Relaxed structures: NaLaSn2O6

In NaLaSn2O6, every Sn atom was replaced by Ti, Zr, Hf or Pb. Each began in the structure of NaLaSn2O6, and the atoms and the lattice relaxed within its symmetry.

NaLaPb2O6 (P4/mmm), unstable to distortion according to a learned potential, relaxed in r2SCAN (VASP):
{"group": "P4/mmm", "cell": {"a": 4.173, "c": 8.607}, "sites": [["La", "1a", 0, 0, 0], ["Na", "1b", 0, 0, 0.5], ["O", "1c", 0.5, 0.5, 0], ["O", "1d", 0.5, 0.5, 0.5], ["O", "4i", 0, 0.5, 0.2042], ["Pb", "2h", 0.5, 0.5, 0.2535]]}

NaLaTi2O6 (P4/mmm), held on the lattice of NaLaSn2O6, relaxed in r2SCAN (VASP):
{"group": "P4/mmm", "cell": {"a": 4.025, "c": 8.162}, "sites": [["La", "1a", 0, 0, 0], ["Na", "1b", 0, 0, 0.5], ["O", "1c", 0.5, 0.5, 0], ["O", "1d", 0.5, 0.5, 0.5], ["O", "4i", 0, 0.5, 0.2303], ["Ti", "2h", 0.5, 0.5, 0.2581]]}

NaLaTi2O6 (P4/mmm), held on the lattice of NaLaSn2O6, relaxed in PBEsol (VASP):
{"group": "P4/mmm", "cell": {"a": 4.02, "c": 8.173}, "sites": [["La", "1a", 0, 0, 0], ["Na", "1b", 0, 0, 0.5], ["O", "1c", 0.5, 0.5, 0], ["O", "1d", 0.5, 0.5, 0.5], ["O", "4i", 0, 0.5, 0.228], ["Ti", "2h", 0.5, 0.5, 0.2563]]}
